Relaxed structures: LiCl

In strained LiCl, one Cl atom in 27 was replaced by S or Se. All runs used one cell of 54 atoms, in which the atoms and the lattice normal to the strained plane relaxed.

LiCl (Immm), under +1.5% of biaxial strain in the (110) plane, relaxed in PBEsol+D3(BJ) (our DFT code):
{"group": "Immm", "cell": {"a": 3.463, "b": 3.632, "c": 5.137}, "sites": [["Cl", "2c", 0, 0, 0.5], ["Li", "2a", 0, 0, 0]]}

LiCl (Immm), under +1.5% of biaxial strain in the (110) plane, relaxed in r2SCAN+rVV10 (our DFT code):
{"group": "Immm", "cell": {"a": 3.573, "b": 3.632, "c": 5.137}, "sites": [["Cl", "2c", 0, 0, 0.5], ["Li", "2a", 0, 0, 0]]}

S substituting for Cl in LiCl (Immm), under +1.5% of biaxial strain in the (110) plane, 1 in 27, spin-polarized, relaxed in PBEsol (GPAW):
{"group": "Immm", "cell": {"a": 10.645, "b": 10.897, "c": 15.41}, "sites": [["Cl", "4f", 0.177, 0.5, 0], ["Cl", "4h", 0, 0.3391, 0.5], ["Cl", "4i", 0, 0, 0.1671], ["Cl", "8l", 0, 0.3348, 0.1646], ["Cl", "8m", 0.1671, 0.5, 0.3324], ["Cl", "8n", 0.1662, 0.1658, 0], ["Cl", "16o", 0.1666, 0.1689, 0.3327], ["Li", "2a", 0, 0, 0], ["Li", "4e", 0.1683, 0.5, 0.5], ["Li", "4g", 0, 0.3323, 0], ["Li", "4i", 0, 0, 0.3372], ["Li", "8l", 0, 0.3344, 0.3321], ["Li", "8m", 0.1694, 0.5, 0.1665], ["Li", "8n", 0.1624, 0.1767, 0.5], ["Li", "16o", 0.166, 0.1666, 0.1673], ["S", "2c", 0, 0, 0.5]]}

S substituting for Cl in LiCl (Immm), under +1.5% of biaxial strain in the (110) plane, 1 in 27, spin-polarized, relaxed in PBEsol+D3(BJ) (our DFT code):
{"group": "Immm", "cell": {"a": 10.334, "b": 10.897, "c": 15.41}, "sites": [["Cl", "4e", 0.1789, 0.5, 0.5], ["Cl", "4g", 0, 0.3394, 0], ["Cl", "4i", 0, 0, 0.3331], ["Cl", "8l", 0, 0.3351, 0.3359], ["Cl", "8m", 0.1671, 0.5, 0.1677], ["Cl", "8n", 0.1663, 0.1658, 0.5], ["Cl", "16o", 0.1664, 0.1691, 0.1675], ["Li", "2c", 0, 0, 0.5], ["Li", "4f", 0.1686, 0.5, 0], ["Li", "4h", 0, 0.3317, 0.5], ["Li", "4i", 0, 0, 0.1616], ["Li", "8l", 0, 0.3345, 0.1683], ["Li", "8m", 0.1697, 0.5, 0.3332], ["Li", "8n", 0.1616, 0.177, 0], ["Li", "16o", 0.1659, 0.1665, 0.3325], ["S", "2a", 0, 0, 0]]}

S substituting for Cl in LiCl (Immm), under +1.5% of biaxial strain in the (110) plane, 1 in 27, spin-polarized, relaxed in r2SCAN+rVV10 (our DFT code):
{"group": "Immm", "cell": {"a": 10.683, "b": 10.897, "c": 15.41}, "sites": [["Cl", "4e", 0.1758, 0.5, 0.5], ["Cl", "4g", 0, 0.3388, 0], ["Cl", "4i", 0, 0, 0.3328], ["Cl", "8l", 0, 0.3344, 0.3353], ["Cl", "8m", 0.167, 0.5, 0.1677], ["Cl", "8n", 0.1664, 0.1656, 0.5], ["Cl", "16o", 0.1667, 0.1689, 0.1672], ["Li", "2c", 0, 0, 0.5], ["Li", "4f", 0.1679, 0.5, 0], ["Li", "4h", 0, 0.3326, 0.5], ["Li", "4i", 0, 0, 0.1632], ["Li", "8l", 0, 0.3342, 0.1682], ["Li", "8m", 0.1691, 0.5, 0.3338], ["Li", "8n", 0.1637, 0.1783, 0], ["Li", "16o", 0.1661, 0.1666, 0.3324], ["S", "2a", 0, 0, 0]]}

Se substituting for Cl in LiCl (Immm), under +1.5% of biaxial strain in the (110) plane, 1 in 27, spin-polarized, relaxed in PBEsol (GPAW):
{"group": "Immm", "cell": {"a": 10.679, "b": 10.897, "c": 15.41}, "sites": [["Cl", "4e", 0.1756, 0.5, 0.5], ["Cl", "4g", 0, 0.3401, 0], ["Cl", "4i", 0, 0, 0.3334], ["Cl", "8l", 0, 0.3347, 0.3354], ["Cl", "8m", 0.1672, 0.5, 0.1675], ["Cl", "8n", 0.1656, 0.1653, 0.5], ["Cl", "16o", 0.1671, 0.1694, 0.1679], ["Li", "2c", 0, 0, 0.5], ["Li", "4f", 0.168, 0.5, 0], ["Li", "4h", 0, 0.334, 0.5], ["Li", "4i", 0, 0, 0.1683], ["Li", "8l", 0, 0.3346, 0.168], ["Li", "8m", 0.1696, 0.5, 0.3336], ["Li", "8n", 0.1655, 0.1813, 0], ["Li", "16o", 0.1662, 0.1672, 0.3324], ["Se", "2a", 0, 0, 0]]}

Se substituting for Cl in LiCl (Immm), under +1.5% of biaxial strain in the (110) plane, 1 in 27, spin-polarized, relaxed in PBEsol+D3(BJ) (our DFT code):
{"group": "Immm", "cell": {"a": 10.365, "b": 10.897, "c": 15.41}, "sites": [["Cl", "4f", 0.1771, 0.5, 0], ["Cl", "4h", 0, 0.3404, 0.5], ["Cl", "4i", 0, 0, 0.1667], ["Cl", "8l", 0, 0.335, 0.1641], ["Cl", "8m", 0.1671, 0.5, 0.3322], ["Cl", "8n", 0.1657, 0.1652, 0], ["Cl", "16o", 0.1669, 0.1697, 0.3319], ["Li", "2a", 0, 0, 0], ["Li", "4e", 0.1684, 0.5, 0.5], ["Li", "4g", 0, 0.3332, 0], ["Li", "4i", 0, 0, 0.3325], ["Li", "8l", 0, 0.3348, 0.3316], ["Li", "8m", 0.1696, 0.5, 0.1664], ["Li", "8n", 0.1649, 0.1816, 0.5], ["Li", "16o", 0.1664, 0.167, 0.1681], ["Se", "2c", 0, 0, 0.5]]}

Se substituting for Cl in LiCl (Immm), under +1.5% of biaxial strain in the (110) plane, 1 in 27, spin-polarized, relaxed in r2SCAN+rVV10 (our DFT code):
{"group": "Immm", "cell": {"a": 10.719, "b": 10.897, "c": 15.41}, "sites": [["Cl", "4e", 0.1746, 0.5, 0.5], ["Cl", "4g", 0, 0.34, 0], ["Cl", "4i", 0, 0, 0.3331], ["Cl", "8l", 0, 0.3345, 0.3353], ["Cl", "8m", 0.167, 0.5, 0.1676], ["Cl", "8n", 0.1658, 0.1651, 0.5], ["Cl", "16o", 0.1673, 0.1696, 0.1678], ["Li", "2c", 0, 0, 0.5], ["Li", "4f", 0.1676, 0.5, 0], ["Li", "4h", 0, 0.3341, 0.5], ["Li", "4i", 0, 0, 0.1682], ["Li", "8l", 0, 0.3346, 0.1683], ["Li", "8m", 0.1692, 0.5, 0.334], ["Li", "8n", 0.1662, 0.1826, 0], ["Li", "16o", 0.1665, 0.167, 0.332], ["Se", "2a", 0, 0, 0]]}
